Relaxed structures: LaSb5O12

Biaxial strain was applied to LaSb5O12 in the (0001) plane. Positive strain is tensile. The atoms and the rest of the lattice relaxed, so that the only stress is the imposed one.

LaSb5O12 (R-3m), +0.5% biaxial strain in the (0001) plane, relaxed in PBEsol (VASP):
{"group": "R-3m", "cell": {"a": 7.345, "c": 16.407}, "sites": [["La", "3b", 0, 0, 0.5], ["O", "18h", 0.0687, 0.5344, 0.8818], ["O", "18h", 0.0828, 0.5414, 0.2986], ["Sb", "6c", 0, 0, 0.1503], ["Sb", "9e", 0, 0.5, 0]]}

LaSb5O12 (R-3m), +1% biaxial strain in the (0001) plane, relaxed in PBEsol (VASP):
{"group": "R-3m", "cell": {"a": 7.382, "c": 16.355}, "sites": [["La", "3b", 0, 0, 0.5], ["O", "18h", 0.0689, 0.5344, 0.8816], ["O", "18h", 0.084, 0.542, 0.2988], ["Sb", "6c", 0, 0, 0.1504], ["Sb", "9e", 0, 0.5, 0]]}

LaSb5O12 (R-3m), +1.5% biaxial strain in the (0001) plane, relaxed in PBEsol (VASP):
{"group": "R-3m", "cell": {"a": 7.419, "c": 16.303}, "sites": [["La", "3b", 0, 0, 0.5], ["O", "18h", 0.0691, 0.5345, 0.8813], ["O", "18h", 0.0852, 0.5426, 0.2989], ["Sb", "6c", 0, 0, 0.1505], ["Sb", "9e", 0, 0.5, 0]]}

LaSb5O12 (R-3m), +1.5% biaxial strain in the (0001) plane, other dimensions held, relaxed in PBEsol (VASP):
{"group": "R-3m", "cell": {"a": 7.419, "c": 16.462}, "sites": [["La", "3b", 0, 0, 0.5], ["O", "18h", 0.0688, 0.5344, 0.8822], ["O", "18h", 0.0854, 0.5427, 0.2989], ["Sb", "6c", 0, 0, 0.1521], ["Sb", "9e", 0, 0.5, 0]]}
